Cubic TaInF3 from first principles

This crystal was derived from VInF3 (Pm-3m) by replacing V by Ta.

The geometry is from r2SCAN (VASP, 520 eV cutoff) under symmetry constraints. Values from PBEsol (GPAW), the machine-learned potential MACE-MPA-0 and LDA (Quantum ESPRESSO) follow a separate relaxation.

Computing times, on virtual CPUs of a shared Intel Xeon server
Method | k-points | One run
r2SCAN (VASP) | 7×7×7 | not given
PBEsol (GPAW) | 7×7×7 | 2.4 min on 2 CPUs
LDA (Quantum ESPRESSO) | 7×7×7 | not given
r2SCAN+rVV10 (VASP) | 7×7×7 | not given
TASK (VASP) | 7×7×7 | not given
HSE06 (VASP) | 4×4×4 | not given
MACE-MPA-0 | n/a | under 1 s on 1 CPU
One run is the wall time to compute the 10-atom cell from scratch, at fixed geometry with those k-points, plus any analysis of its bands, orbitals and charges, which differs between methods.

A machine-learned potential finds that this structure, once disturbed, distorts and gains at least 390 meV per atom. Optical values are for the mean permittivity over polarisations, from direct transitions, broadened by 0.1 eV or more, and lack excitons, local fields and phonons. They have a k-mesh of their own (10×10×10), which can leave them a few per cent off. Free electrons have Gaussian fillings of 0.2 eV here, and an assumed damping of 0.1 eV. In tests on known metals, the reflectance of orange or red light was typically 5 points off, but up to 30 in coloured ones such as copper and gold. A good reflector's index mostly follows from the damping, and can be several times off. In tests on known crystals, the index and extinction at 193 nm were typically 0.1 off, and at times 0.6. The density of states is a broadened average over interpolated bands, and can be 20% or more from the value at the Fermi level itself. A review of the runs doubts the band gap, density of states, reflectance at 589 nm, refractive index at 589 nm and extinction coefficient at 193 nm, as a missing or small moment may come from starting with too little spin, or none.

Property | Method and value
Formation energy (eV/atom) | r2SCAN gives −1.622, PBEsol gives −1.457
Volume per atom (Å³) | r2SCAN gives 15.63, PBEsol gives 15.27, MACE-MPA-0 gives 14.41, LDA gives 14.67
Reflectance at 589 nm (%) | r2SCAN gives 67.5, PBEsol gives 67.9
Refractive index at 589 nm | r2SCAN gives 0.48, PBEsol gives 0.48
Extinction coefficient at 193 nm | r2SCAN gives 0.58, PBEsol gives 0.62
Bulk modulus (GPa) | MACE-MPA-0 gives 107
Density of states within 0.4 eV of E_F (states/eV per atom) | r2SCAN gives 1.08, PBEsol gives 1.02, LDA gives 0.97

It has no band gap in r2SCAN, and the states at the Fermi level are mainly Ta d.

At 0 K, MACE-MPA-0 finds it unstable, with imaginary vibration at the zone centre (down to 140i cm⁻¹).

The crystal is cubic (Pm-3m). Its 10-atom cell in POSCAR format:
TaInF3
1.0
4.2755 4.2755 0
0 -4.2755 4.2755
4.2755 -4.2755 0
F Ta In
6 2 2
Direct
0.5 0.5 0.5
0.5 0.5 0
0.5 0 0
0 0.5 0
0 0.5 0.5
0 0 0.5
0.75 0.5 0.75
0.25 0.5 0.25
0 0 0
0.5 0 0.5